Relaxed structures: YAlO3

In YAlO3, every Al atom was replaced by B, Ti or Lu. Each began in the structure of YAlO3, and the atoms and the lattice relaxed within its symmetry.

YAlO3 (Pm-3m), unstable to distortion according to a learned potential, relaxed in r2SCAN (VASP):
{"group": "Pm-3m", "cell": {"a": 3.681}, "sites": [["Al", "1a", 0, 0, 0], ["O", "3d", 0, 0, 0.5], ["Y", "1b", 0.5, 0.5, 0.5]]}

YAlO3 (Pm-3m), unstable to distortion according to a learned potential, relaxed in TPSS (VASP):
{"group": "Pm-3m", "cell": {"a": 3.693}, "sites": [["Al", "1a", 0, 0, 0], ["O", "3d", 0, 0, 0.5], ["Y", "1b", 0.5, 0.5, 0.5]]}

YBO3 (Pm-3m), unstable to distortion according to a learned potential, relaxed in r2SCAN (VASP):
{"group": "Pm-3m", "cell": {"a": 3.462}, "sites": [["B", "1a", 0, 0, 0], ["O", "3d", 0, 0, 0.5], ["Y", "1b", 0.5, 0.5, 0.5]]}

YBO3 (Pm-3m), unstable to distortion according to a learned potential, relaxed in TPSS (VASP):
{"group": "Pm-3m", "cell": {"a": 3.468}, "sites": [["B", "1a", 0, 0, 0], ["O", "3d", 0, 0, 0.5], ["Y", "1b", 0.5, 0.5, 0.5]]}

YTiO3 (Pm-3m), unstable to distortion according to a learned potential, relaxed in r2SCAN (VASP):
{"group": "Pm-3m", "cell": {"a": 3.864}, "sites": [["O", "3d", 0, 0, 0.5], ["Ti", "1a", 0, 0, 0], ["Y", "1b", 0.5, 0.5, 0.5]]}

YTiO3 (Pm-3m), unstable to distortion according to a learned potential, relaxed in TPSS (VASP):
{"group": "Pm-3m", "cell": {"a": 3.875}, "sites": [["O", "3d", 0, 0, 0.5], ["Ti", "1a", 0, 0, 0], ["Y", "1b", 0.5, 0.5, 0.5]]}

YLuO3 (Pm-3m), unstable to distortion according to a learned potential, relaxed in r2SCAN (VASP):
{"group": "Pm-3m", "cell": {"a": 4.182}, "sites": [["Lu", "1a", 0, 0, 0], ["O", "3d", 0, 0, 0.5], ["Y", "1b", 0.5, 0.5, 0.5]]}

YLuO3 (Pm-3m), unstable to distortion according to a learned potential, relaxed in PBEsol (VASP):
{"group": "Pm-3m", "cell": {"a": 4.162}, "sites": [["Lu", "1a", 0, 0, 0], ["O", "3d", 0, 0, 0.5], ["Y", "1b", 0.5, 0.5, 0.5]]}

YLuO3 (Pm-3m), unstable to distortion according to a learned potential, relaxed in TPSS (VASP):
{"group": "Pm-3m", "cell": {"a": 4.136}, "sites": [["Lu", "1a", 0, 0, 0], ["O", "3d", 0, 0, 0.5], ["Y", "1b", 0.5, 0.5, 0.5]]}

YTiO3 (Pm-3m), held on the lattice of YAlO3, relaxed in r2SCAN (VASP):
{"group": "Pm-3m", "cell": {"a": 3.681}, "sites": [["O", "3d", 0, 0, 0.5], ["Ti", "1a", 0, 0, 0], ["Y", "1b", 0.5, 0.5, 0.5]]}

YTiO3 (Pm-3m), held on the lattice of YAlO3, relaxed in TPSS (VASP):
{"group": "Pm-3m", "cell": {"a": 3.693}, "sites": [["O", "3d", 0, 0, 0.5], ["Ti", "1a", 0, 0, 0], ["Y", "1b", 0.5, 0.5, 0.5]]}
